Relaxed structures: TaNbC

A uniaxial stress strained TaNbC along [1-100]. Positive strain is tensile. The atoms and the rest of the lattice relaxed, so that the only stress is the imposed one.

TaNbC (P3m1), -1.2% uniaxial strain along [1-100], relaxed in PBE (VASP):
{"group": "Cm", "cell": {"a": 5.354, "b": 3.143, "c": 24.947, "beta": 90.45}, "sites": [["C", "2a", 0, 0, 0.3999], ["C", "2a", 0, 0, 0.6002], ["C", "2a", 0.0001, 0, 0.8002], ["C", "2a", 0.5, 0.5, 0.1999], ["C", "2a", 0.5, 0.5, 0.0003], ["Nb", "2a", 0.1679, 0.5, 0.25], ["Nb", "2a", 0.3319, 0, 0.9497], ["Nb", "2a", 0.332, 0, 0.1498], ["Nb", "2a", 0.332, 0, 0.5497], ["Nb", "2a", 0.3321, 0, 0.7497], ["Ta", "2a", 0.1679, 0.5, 0.0502], ["Ta", "2a", 0.1679, 0.5, 0.6502], ["Ta", "2a", 0.168, 0.5, 0.4503], ["Ta", "2a", 0.168, 0.5, 0.8502], ["Ta", "2a", 0.332, 0, 0.3495]]}

TaNbC (P3m1), +1.2% uniaxial strain along [1-100], relaxed in PBE (VASP):
{"group": "Cm", "cell": {"a": 5.484, "b": 3.116, "c": 24.837, "beta": 90.38}, "sites": [["C", "2a", 0, 0, 0.6003], ["C", "2a", 0, 0, 0.0003], ["C", "2a", 0.0001, 0, 0.8002], ["C", "2a", 0.5, 0.5, 0.1999], ["C", "2a", 0.5, 0.5, 0.3999], ["Nb", "2a", 0.1655, 0.5, 0.1499], ["Nb", "2a", 0.1655, 0.5, 0.5498], ["Nb", "2a", 0.1655, 0.5, 0.9498], ["Nb", "2a", 0.1656, 0.5, 0.7497], ["Nb", "2a", 0.3344, 0, 0.25], ["Ta", "2a", 0.1655, 0.5, 0.3496], ["Ta", "2a", 0.3344, 0, 0.6501], ["Ta", "2a", 0.3345, 0, 0.0502], ["Ta", "2a", 0.3345, 0, 0.4502], ["Ta", "2a", 0.3345, 0, 0.8501]]}

TaNbC (P3m1), +2.4% uniaxial strain along [1-100], relaxed in PBE (VASP):
{"group": "Cm", "cell": {"a": 5.549, "b": 3.104, "c": 24.776, "beta": 90.72}, "sites": [["C", "2a", 0, 0, 0.0003], ["C", "2a", 0, 0, 0.3999], ["C", "2a", 0.0001, 0, 0.6003], ["C", "2a", 0.0001, 0, 0.8003], ["C", "2a", 0.5, 0.5, 0.1999], ["Nb", "2a", 0.1643, 0.5, 0.9498], ["Nb", "2a", 0.1644, 0.5, 0.5498], ["Nb", "2a", 0.1644, 0.5, 0.1499], ["Nb", "2a", 0.1644, 0.5, 0.7498], ["Nb", "2a", 0.3355, 0, 0.2499], ["Ta", "2a", 0.1644, 0.5, 0.3496], ["Ta", "2a", 0.3355, 0, 0.0501], ["Ta", "2a", 0.3355, 0, 0.6501], ["Ta", "2a", 0.3356, 0, 0.8501], ["Ta", "2a", 0.3357, 0, 0.4502]]}

TaNbC (P3m1), +2.4% uniaxial strain along [1-100], other dimensions held, relaxed in PBE (VASP):
{"group": "Cm", "cell": {"a": 5.549, "b": 3.129, "c": 24.892, "beta": 90.0}, "sites": [["C", "2a", 0, 0, 0.6003], ["C", "2a", 0.0001, 0, 0.8003], ["C", "2a", 0.0001, 0, 0.0003], ["C", "2a", 0.4999, 0.5, 0.1999], ["C", "2a", 0.5, 0.5, 0.3999], ["Nb", "2a", 0.1665, 0.5, 0.1501], ["Nb", "2a", 0.1666, 0.5, 0.55], ["Nb", "2a", 0.1666, 0.5, 0.7499], ["Nb", "2a", 0.1666, 0.5, 0.95], ["Nb", "2a", 0.3334, 0, 0.2498], ["Ta", "2a", 0.1665, 0.5, 0.3498], ["Ta", "2a", 0.3334, 0, 0.6499], ["Ta", "2a", 0.3334, 0, 0.45], ["Ta", "2a", 0.3335, 0, 0.8499], ["Ta", "2a", 0.3335, 0, 0.0499]]}
